Relaxed structures: C4N5S3

Hydrostatic pressure was applied to C4N5S3. The atoms and the lattice relaxed at each pressure.

C4N5S3 (P-1), relaxed in r2SCAN+D3(BJ) (our DFT code):
{"group": "P-1", "cell": {"a": 4.156, "b": 8.408, "c": 9.909, "alpha": 69.89, "beta": 88.62, "gamma": 86.54}, "sites": [["C", "2i", 0.1911, 0.785, 0.6686], ["C", "2i", 0.3125, 0.6605, 0.8002], ["C", "2i", 0.421, 0.1403, 0.154], ["C", "2i", 0.451, 0.9853, 0.7151], ["N", "2i", 0.035, 0.4963, 0.3171], ["N", "2i", 0.2283, 0.0763, 0.082], ["N", "2i", 0.2565, 0.9469, 0.6255], ["N", "2i", 0.4533, 0.8588, 0.3069], ["N", "2i", 0.4923, 0.3048, 0.1112], ["S", "2i", 0.0449, 0.3009, 0.4267], ["S", "2i", 0.1761, 0.4619, 0.8279], ["S", "2i", 0.2223, 0.874, 0.1732]]}

C4N5S3 (P-1), relaxed in rVV10 (our DFT code):
{"group": "P-1", "cell": {"a": 4.168, "b": 8.404, "c": 9.928, "alpha": 69.65, "beta": 88.87, "gamma": 85.95}, "sites": [["C", "2i", 0.1959, 0.7855, 0.6672], ["C", "2i", 0.3176, 0.6598, 0.8003], ["C", "2i", 0.417, 0.1397, 0.1532], ["C", "2i", 0.4542, 0.9873, 0.7142], ["N", "2i", 0.0291, 0.4982, 0.3188], ["N", "2i", 0.2247, 0.0767, 0.0798], ["N", "2i", 0.2598, 0.9488, 0.6235], ["N", "2i", 0.452, 0.8554, 0.3091], ["N", "2i", 0.4878, 0.3057, 0.1099], ["S", "2i", 0.0396, 0.2997, 0.4307], ["S", "2i", 0.1826, 0.4587, 0.8296], ["S", "2i", 0.2191, 0.8705, 0.1727]]}

C4N5S3 (P-1), relaxed in r2SCAN+rVV10 (our DFT code):
{"group": "P-1", "cell": {"a": 4.121, "b": 8.381, "c": 9.869, "alpha": 69.98, "beta": 88.29, "gamma": 86.23}, "sites": [["C", "2i", 0.1904, 0.7845, 0.6685], ["C", "2i", 0.3109, 0.6599, 0.8008], ["C", "2i", 0.421, 0.1406, 0.1536], ["C", "2i", 0.4513, 0.9851, 0.7149], ["N", "2i", 0.0379, 0.4972, 0.3168], ["N", "2i", 0.2275, 0.0765, 0.0814], ["N", "2i", 0.2564, 0.9468, 0.6249], ["N", "2i", 0.4524, 0.8586, 0.3074], ["N", "2i", 0.4932, 0.3054, 0.1103], ["S", "2i", 0.0461, 0.3015, 0.4273], ["S", "2i", 0.1729, 0.461, 0.829], ["S", "2i", 0.2211, 0.8737, 0.1731]]}

C4N5S3 (P-1), relaxed in HSE06+D3(BJ) (our DFT code):
{"group": "P-1", "cell": {"a": 4.124, "b": 8.421, "c": 10.002, "alpha": 69.58, "beta": 89.23, "gamma": 86.78}, "sites": [["C", "2i", 0.1931, 0.7855, 0.6686], ["C", "2i", 0.3155, 0.6612, 0.7997], ["C", "2i", 0.4196, 0.1397, 0.1542], ["C", "2i", 0.452, 0.9855, 0.7153], ["N", "2i", 0.0321, 0.4945, 0.317], ["N", "2i", 0.2285, 0.0751, 0.0827], ["N", "2i", 0.2583, 0.9467, 0.6258], ["N", "2i", 0.4523, 0.8595, 0.3059], ["N", "2i", 0.4895, 0.304, 0.1121], ["S", "2i", 0.0434, 0.3004, 0.4258], ["S", "2i", 0.1799, 0.4635, 0.8265], ["S", "2i", 0.2221, 0.8743, 0.1732]]}

C4N5S3 (P-1), relaxed in LDA (SIESTA):
{"group": "P-1", "cell": {"a": 3.965, "b": 8.16, "c": 9.617, "alpha": 68.64, "beta": 87.85, "gamma": 83.89}, "sites": [["C", "2i", 0.1881, 0.7885, 0.6662], ["C", "2i", 0.3156, 0.6553, 0.806], ["C", "2i", 0.4095, 0.1404, 0.1479], ["C", "2i", 0.4565, 0.9938, 0.7126], ["N", "2i", 0.0364, 0.4996, 0.3172], ["N", "2i", 0.2104, 0.0762, 0.0733], ["N", "2i", 0.2536, 0.9582, 0.6188], ["N", "2i", 0.4426, 0.8448, 0.3129], ["N", "2i", 0.4823, 0.3117, 0.1004], ["S", "2i", 0.0521, 0.2951, 0.4353], ["S", "2i", 0.1772, 0.4494, 0.8381], ["S", "2i", 0.2047, 0.8633, 0.1716]]}

C4N5S3 (P-1), at 1.5 GPa, relaxed in r2SCAN+D3(BJ) (our DFT code):
{"group": "P-1", "cell": {"a": 4.041, "b": 8.225, "c": 9.684, "alpha": 70.28, "beta": 87.72, "gamma": 85.07}, "sites": [["C", "2i", 0.1916, 0.7833, 0.6663], ["C", "2i", 0.3109, 0.657, 0.8016], ["C", "2i", 0.4187, 0.141, 0.1523], ["C", "2i", 0.4534, 0.9865, 0.7135], ["N", "2i", 0.0372, 0.5012, 0.3188], ["N", "2i", 0.2235, 0.0763, 0.0792], ["N", "2i", 0.258, 0.9477, 0.6219], ["N", "2i", 0.4495, 0.8552, 0.3093], ["N", "2i", 0.4929, 0.3077, 0.1077], ["S", "2i", 0.0427, 0.3036, 0.4321], ["S", "2i", 0.1708, 0.4561, 0.8308], ["S", "2i", 0.2175, 0.8705, 0.1725]]}

C4N5S3 (P-1), at 1.5 GPa, relaxed in rVV10 (our DFT code):
{"group": "P-1", "cell": {"a": 4.057, "b": 8.245, "c": 9.743, "alpha": 70.09, "beta": 88.04, "gamma": 84.54}, "sites": [["C", "2i", 0.197, 0.7835, 0.6651], ["C", "2i", 0.3161, 0.6567, 0.8013], ["C", "2i", 0.4148, 0.1405, 0.1519], ["C", "2i", 0.4568, 0.9879, 0.7127], ["N", "2i", 0.0316, 0.5024, 0.3203], ["N", "2i", 0.2204, 0.0767, 0.0775], ["N", "2i", 0.2618, 0.9489, 0.6203], ["N", "2i", 0.4478, 0.8528, 0.3112], ["N", "2i", 0.4887, 0.3082, 0.1069], ["S", "2i", 0.0362, 0.3026, 0.4356], ["S", "2i", 0.1767, 0.454, 0.832], ["S", "2i", 0.2145, 0.8677, 0.1722]]}

C4N5S3 (P-1), at 1.5 GPa, relaxed in r2SCAN+rVV10 (our DFT code):
{"group": "P-1", "cell": {"a": 4.018, "b": 8.212, "c": 9.66, "alpha": 70.31, "beta": 87.48, "gamma": 84.86}, "sites": [["C", "2i", 0.1912, 0.783, 0.6662], ["C", "2i", 0.31, 0.6567, 0.8019], ["C", "2i", 0.4187, 0.1413, 0.1521], ["C", "2i", 0.4534, 0.9864, 0.7133], ["N", "2i", 0.0391, 0.5017, 0.3186], ["N", "2i", 0.2228, 0.0765, 0.0788], ["N", "2i", 0.2576, 0.9477, 0.6215], ["N", "2i", 0.4493, 0.8551, 0.3095], ["N", "2i", 0.4934, 0.3081, 0.1071], ["S", "2i", 0.0431, 0.3039, 0.4325], ["S", "2i", 0.1687, 0.4557, 0.8314], ["S", "2i", 0.217, 0.8704, 0.1724]]}

C4N5S3 (P-1), at 1.5 GPa, relaxed in HSE06+D3(BJ) (our DFT code):
{"group": "P-1", "cell": {"a": 4.009, "b": 8.216, "c": 9.735, "alpha": 70.03, "beta": 88.2, "gamma": 85.23}, "sites": [["C", "2i", 0.1932, 0.7834, 0.6662], ["C", "2i", 0.3134, 0.657, 0.8013], ["C", "2i", 0.4174, 0.1406, 0.1522], ["C", "2i", 0.4543, 0.9868, 0.7137], ["N", "2i", 0.0347, 0.5002, 0.3188], ["N", "2i", 0.2234, 0.0752, 0.0796], ["N", "2i", 0.2595, 0.9476, 0.6221], ["N", "2i", 0.4482, 0.8555, 0.3084], ["N", "2i", 0.4904, 0.3075, 0.1081], ["S", "2i", 0.0414, 0.3036, 0.4315], ["S", "2i", 0.1736, 0.4567, 0.8296], ["S", "2i", 0.2167, 0.8705, 0.1724]]}

C4N5S3 (P-1), at 1.5 GPa, relaxed in LDA (SIESTA):
{"group": "P-1", "cell": {"a": 3.894, "b": 8.047, "c": 9.447, "alpha": 69.18, "beta": 87.07, "gamma": 82.92}, "sites": [["C", "2i", 0.1901, 0.787, 0.6642], ["C", "2i", 0.3161, 0.6531, 0.8058], ["C", "2i", 0.407, 0.141, 0.1473], ["C", "2i", 0.4584, 0.9941, 0.7117], ["N", "2i", 0.035, 0.5027, 0.3201], ["N", "2i", 0.2063, 0.0762, 0.0718], ["N", "2i", 0.255, 0.9582, 0.6166], ["N", "2i", 0.44, 0.8432, 0.3137], ["N", "2i", 0.4818, 0.3133, 0.0988], ["S", "2i", 0.0469, 0.2975, 0.4402], ["S", "2i", 0.1752, 0.4461, 0.8384], ["S", "2i", 0.2016, 0.8613, 0.1704]]}

C4N5S3 (P-1), at 3 GPa, relaxed in r2SCAN+D3(BJ) (our DFT code):
{"group": "P-1", "cell": {"a": 3.965, "b": 8.116, "c": 9.547, "alpha": 70.4, "beta": 87.12, "gamma": 84.15}, "sites": [["C", "2i", 0.1917, 0.7824, 0.6649], ["C", "2i", 0.3097, 0.655, 0.8026], ["C", "2i", 0.4173, 0.1413, 0.1512], ["C", "2i", 0.4546, 0.9876, 0.7125], ["N", "2i", 0.039, 0.5038, 0.3196], ["N", "2i", 0.2202, 0.0762, 0.0774], ["N", "2i", 0.2583, 0.9486, 0.6197], ["N", "2i", 0.4475, 0.8526, 0.3107], ["N", "2i", 0.4936, 0.3093, 0.1053], ["S", "2i", 0.041, 0.305, 0.4354], ["S", "2i", 0.167, 0.4527, 0.8328], ["S", "2i", 0.2147, 0.8681, 0.172]]}

C4N5S3 (P-1), at 3 GPa, relaxed in rVV10 (our DFT code):
{"group": "P-1", "cell": {"a": 3.982, "b": 8.15, "c": 9.614, "alpha": 70.25, "beta": 87.42, "gamma": 83.72}, "sites": [["C", "2i", 0.1969, 0.7825, 0.664], ["C", "2i", 0.3148, 0.6548, 0.8022], ["C", "2i", 0.4136, 0.1409, 0.151], ["C", "2i", 0.4577, 0.9886, 0.7119], ["N", "2i", 0.0337, 0.5047, 0.3211], ["N", "2i", 0.2174, 0.0767, 0.076], ["N", "2i", 0.2618, 0.9495, 0.6185], ["N", "2i", 0.4463, 0.8508, 0.3123], ["N", "2i", 0.4894, 0.3098, 0.1048], ["S", "2i", 0.0346, 0.3041, 0.4386], ["S", "2i", 0.1727, 0.4511, 0.8337], ["S", "2i", 0.2122, 0.8657, 0.1716]]}

C4N5S3 (P-1), at 3 GPa, relaxed in r2SCAN+rVV10 (our DFT code):
{"group": "P-1", "cell": {"a": 3.947, "b": 8.111, "c": 9.527, "alpha": 70.41, "beta": 86.91, "gamma": 84.02}, "sites": [["C", "2i", 0.1912, 0.7823, 0.665], ["C", "2i", 0.3091, 0.6548, 0.8028], ["C", "2i", 0.4171, 0.1416, 0.151], ["C", "2i", 0.4544, 0.9874, 0.7125], ["N", "2i", 0.0405, 0.5042, 0.3195], ["N", "2i", 0.2194, 0.0765, 0.0772], ["N", "2i", 0.2577, 0.9487, 0.6195], ["N", "2i", 0.4477, 0.8526, 0.3108], ["N", "2i", 0.4936, 0.3098, 0.1049], ["S", "2i", 0.0417, 0.3051, 0.4357], ["S", "2i", 0.1656, 0.4524, 0.8333], ["S", "2i", 0.2144, 0.8681, 0.1718]]}

C4N5S3 (P-1), at 3 GPa, relaxed in HSE06+D3(BJ) (our DFT code):
{"group": "P-1", "cell": {"a": 3.935, "b": 8.099, "c": 9.568, "alpha": 70.19, "beta": 87.49, "gamma": 84.33}, "sites": [["C", "2i", 0.1927, 0.7826, 0.6648], ["C", "2i", 0.3123, 0.6547, 0.8023], ["C", "2i", 0.4157, 0.141, 0.151], ["C", "2i", 0.4551, 0.9881, 0.7129], ["N", "2i", 0.0364, 0.5032, 0.3199], ["N", "2i", 0.2195, 0.0751, 0.0777], ["N", "2i", 0.259, 0.9488, 0.62], ["N", "2i", 0.4467, 0.8525, 0.3097], ["N", "2i", 0.4905, 0.3095, 0.1057], ["S", "2i", 0.0407, 0.3049, 0.435], ["S", "2i", 0.1701, 0.4528, 0.8315], ["S", "2i", 0.2138, 0.8679, 0.1717]]}

C4N5S3 (P-1), at 3 GPa, relaxed in LDA (SIESTA):
{"group": "P-1", "cell": {"a": 3.839, "b": 7.974, "c": 9.333, "alpha": 69.43, "beta": 86.51, "gamma": 82.33}, "sites": [["C", "2i", 0.1905, 0.7861, 0.663], ["C", "2i", 0.3159, 0.6517, 0.806], ["C", "2i", 0.4052, 0.1413, 0.1467], ["C", "2i", 0.4593, 0.9946, 0.7112], ["N", "2i", 0.0352, 0.5046, 0.3215], ["N", "2i", 0.203, 0.0761, 0.0708], ["N", "2i", 0.255, 0.9586, 0.6152], ["N", "2i", 0.4388, 0.8417, 0.3141], ["N", "2i", 0.4815, 0.3144, 0.0976], ["S", "2i", 0.0447, 0.2988, 0.4431], ["S", "2i", 0.1734, 0.444, 0.839], ["S", "2i", 0.1997, 0.8595, 0.1695]]}

C4N5S3 (P-1), at 6 GPa, relaxed in r2SCAN+D3(BJ) (our DFT code):
{"group": "P-1", "cell": {"a": 3.859, "b": 7.978, "c": 9.355, "alpha": 70.49, "beta": 86.23, "gamma": 83.01}, "sites": [["C", "2i", 0.1914, 0.7816, 0.6632], ["C", "2i", 0.3087, 0.6524, 0.8038], ["C", "2i", 0.4146, 0.1417, 0.1498], ["C", "2i", 0.4557, 0.9893, 0.7114], ["N", "2i", 0.0412, 0.507, 0.3208], ["N", "2i", 0.2146, 0.0761, 0.0753], ["N", "2i", 0.2575, 0.9504, 0.6171], ["N", "2i", 0.446, 0.8487, 0.3123], ["N", "2i", 0.4932, 0.3116, 0.1022], ["S", "2i", 0.0393, 0.3064, 0.4398], ["S", "2i", 0.1629, 0.4483, 0.8354], ["S", "2i", 0.2115, 0.8647, 0.1711]]}

C4N5S3 (P-1), at 6 GPa, relaxed in rVV10 (our DFT code):
{"group": "P-1", "cell": {"a": 3.874, "b": 8.026, "c": 9.438, "alpha": 70.32, "beta": 86.53, "gamma": 82.66}, "sites": [["C", "2i", 0.1966, 0.7814, 0.6625], ["C", "2i", 0.3131, 0.6523, 0.8033], ["C", "2i", 0.4115, 0.1415, 0.1498], ["C", "2i", 0.4586, 0.9897, 0.7109], ["N", "2i", 0.0367, 0.5076, 0.3221], ["N", "2i", 0.2125, 0.0768, 0.0741], ["N", "2i", 0.261, 0.9507, 0.6162], ["N", "2i", 0.4451, 0.8477, 0.3136], ["N", "2i", 0.49, 0.3118, 0.1019], ["S", "2i", 0.0322, 0.3058, 0.4428], ["S", "2i", 0.1674, 0.4472, 0.8362], ["S", "2i", 0.2096, 0.8628, 0.1707]]}

C4N5S3 (P-1), at 6 GPa, relaxed in r2SCAN+rVV10 (our DFT code):
{"group": "P-1", "cell": {"a": 3.846, "b": 7.977, "c": 9.342, "alpha": 70.47, "beta": 86.09, "gamma": 82.95}, "sites": [["C", "2i", 0.1911, 0.7815, 0.6634], ["C", "2i", 0.3083, 0.6523, 0.8039], ["C", "2i", 0.4145, 0.142, 0.1497], ["C", "2i", 0.4555, 0.9891, 0.7113], ["N", "2i", 0.0422, 0.5072, 0.3207], ["N", "2i", 0.214, 0.0764, 0.0751], ["N", "2i", 0.2569, 0.9505, 0.617], ["N", "2i", 0.4461, 0.8487, 0.3123], ["N", "2i", 0.4932, 0.312, 0.1018], ["S", "2i", 0.0398, 0.3064, 0.44], ["S", "2i", 0.1619, 0.4481, 0.8358], ["S", "2i", 0.2113, 0.8647, 0.1709]]}

C4N5S3 (P-1), at 6 GPa, relaxed in HSE06+D3(BJ) (our DFT code):
{"group": "P-1", "cell": {"a": 3.829, "b": 7.954, "c": 9.353, "alpha": 70.28, "beta": 86.48, "gamma": 83.18}, "sites": [["C", "2i", 0.1918, 0.7818, 0.6631], ["C", "2i", 0.3107, 0.6519, 0.8037], ["C", "2i", 0.4132, 0.1415, 0.1496], ["C", "2i", 0.4559, 0.9899, 0.7117], ["N", "2i", 0.0392, 0.5066, 0.3211], ["N", "2i", 0.2139, 0.0751, 0.0755], ["N", "2i", 0.2578, 0.9507, 0.6174], ["N", "2i", 0.4453, 0.8484, 0.3113], ["N", "2i", 0.4905, 0.3119, 0.1025], ["S", "2i", 0.0398, 0.3062, 0.4395], ["S", "2i", 0.1651, 0.4479, 0.8343], ["S", "2i", 0.2106, 0.8643, 0.1707]]}

C4N5S3 (P-1), at 6 GPa, relaxed in LDA (SIESTA):
{"group": "P-1", "cell": {"a": 3.752, "b": 7.877, "c": 9.172, "alpha": 69.61, "beta": 85.61, "gamma": 81.55}, "sites": [["C", "2i", 0.1905, 0.7851, 0.6615], ["C", "2i", 0.3153, 0.6496, 0.8063], ["C", "2i", 0.4027, 0.1419, 0.146], ["C", "2i", 0.4602, 0.9954, 0.7106], ["N", "2i", 0.0363, 0.507, 0.3234], ["N", "2i", 0.1983, 0.0763, 0.0694], ["N", "2i", 0.2541, 0.9594, 0.6134], ["N", "2i", 0.4379, 0.8394, 0.3147], ["N", "2i", 0.4814, 0.3161, 0.0956], ["S", "2i", 0.0421, 0.3003, 0.4472], ["S", "2i", 0.1704, 0.4407, 0.8402], ["S", "2i", 0.1979, 0.857, 0.168]]}
